Relaxed structures: TiSiC2

One point defect at a time was put into strained TiSiC2: Si-on-Ti antisite; Cu interstitial. The perfect cell has 64 atoms. Its lattice was held, and the atoms relaxed.

A neutral Si-on-Ti antisite in TiSiC2 (R3m), under -1% of biaxial strain in the (0001) plane (on the ordered crystal's own axes), 64-atom cell, relaxed in PBEsol:
{"group": "R3m", "cell": {"a": 12.551, "c": 16.071}, "sites": [["C", "3a", 0, 0, 0.2431], ["C", "3a", 0, 0, 0.7468], ["C", "9b", 0.0007, 0.5004, 0.2427], ["C", "9b", 0.083, 0.1661, 0.4227], ["C", "9b", 0.0831, 0.1662, 0.908], ["C", "9b", 0.1595, 0.0797, 0.5796], ["C", "9b", 0.1667, 0.0833, 0.0882], ["C", "9b", 0.1672, 0.3344, 0.0899], ["C", "18c", 0.0001, 0.25, 0.2436], ["C", "18c", 0.0832, 0.4165, 0.4218], ["Si", "3a", 0, 0, 0.1247], ["Si", "3a", 0, 0, 0.6254], ["Si", "9b", 0.0004, 0.5002, 0.1246], ["Si", "9b", 0.0831, 0.1662, 0.7898], ["Si", "9b", 0.1659, 0.083, 0.4608], ["Si", "18c", 0.0833, 0.4165, 0.7918], ["Ti", "9b", 0.0006, 0.5003, 0.6269], ["Ti", "9b", 0.0831, 0.1663, 0.2939], ["Ti", "9b", 0.1669, 0.0834, 0.9587], ["Ti", "18c", 0.0838, 0.4171, 0.2932]]}

A neutral Cu interstitial in TiSiC2 (R3m), under -1% of biaxial strain in the (0001) plane (on the ordered crystal's own axes), 64-atom cell, relaxed in PBEsol:
{"group": "R3m", "cell": {"a": 12.551, "c": 16.071}, "sites": [["C", "3a", 0, 0, 0.4976], ["C", "3a", 0, 0, 0.9953], ["C", "9b", 0.0004, 0.5002, 0.5054], ["C", "9b", 0.0016, 0.5008, 0.9934], ["C", "9b", 0.0834, 0.1668, 0.1721], ["C", "9b", 0.0834, 0.1668, 0.6608], ["C", "9b", 0.1664, 0.0832, 0.8423], ["C", "9b", 0.1677, 0.0838, 0.3249], ["C", "18c", 0.0809, 0.4136, 0.1718], ["C", "18c", 0.0834, 0.4167, 0.6605], ["Cu", "3a", 0, 0, 0.6175], ["Si", "3a", 0, 0, 0.8779], ["Si", "9b", 0.0009, 0.5004, 0.8752], ["Si", "9b", 0.0888, 0.1775, 0.5362], ["Si", "9b", 0.1668, 0.0834, 0.2073], ["Si", "18c", 0.0018, 0.2506, 0.8763], ["Ti", "3a", 0, 0, 0.373], ["Ti", "9b", 0.0006, 0.5003, 0.3761], ["Ti", "9b", 0.0835, 0.167, 0.0438], ["Ti", "9b", 0.1741, 0.087, 0.7157], ["Ti", "18c", 0.0843, 0.4165, 0.0422]]}
